Relaxed structures: CoP4

In CoP4, every Co atom was replaced by Rh or Ir. Each began in the structure of CoP4, and the atoms and the lattice relaxed within its symmetry.

CoP4 (Immm), unstable to distortion according to a learned potential, relaxed in PBE+D3(BJ) (GPAW):
{"group": "Immm", "cell": {"a": 3.254, "b": 4.772, "c": 9.013}, "sites": [["Co", "2a", 0, 0, 0], ["P", "8l", 0, 0.2571, 0.3675]]}

CoP4 (Immm), unstable to distortion according to a learned potential, relaxed in LDA (SIESTA):
{"group": "Immm", "cell": {"a": 3.234, "b": 4.791, "c": 9.008}, "sites": [["Co", "2a", 0, 0, 0], ["P", "8l", 0, 0.2575, 0.3683]]}

RhP4 (Immm), unstable to distortion according to a learned potential, relaxed in LDA (SIESTA):
{"group": "Immm", "cell": {"a": 3.139, "b": 4.83, "c": 9.636}, "sites": [["P", "8l", 0, 0.2401, 0.3469], ["Rh", "2a", 0, 0, 0]]}

IrP4 (Immm), relaxed in LDA (SIESTA):
{"group": "Immm", "cell": {"a": 3.266, "b": 4.763, "c": 9.554}, "sites": [["Ir", "2a", 0, 0, 0], ["P", "8l", 0, 0.2436, 0.354]]}

RhP4 (Immm), held on the lattice of CoP4, relaxed in PBE+D3(BJ) (GPAW):
{"group": "Immm", "cell": {"a": 3.252, "b": 4.771, "c": 9.015}, "sites": [["P", "8l", 0, 0.2393, 0.3502], ["Rh", "2a", 0, 0, 0]]}

RhP4 (Immm), held on the lattice of CoP4, relaxed in LDA (SIESTA):
{"group": "Immm", "cell": {"a": 3.235, "b": 4.793, "c": 9.008}, "sites": [["P", "8l", 0, 0.2402, 0.3506], ["Rh", "2a", 0, 0, 0]]}
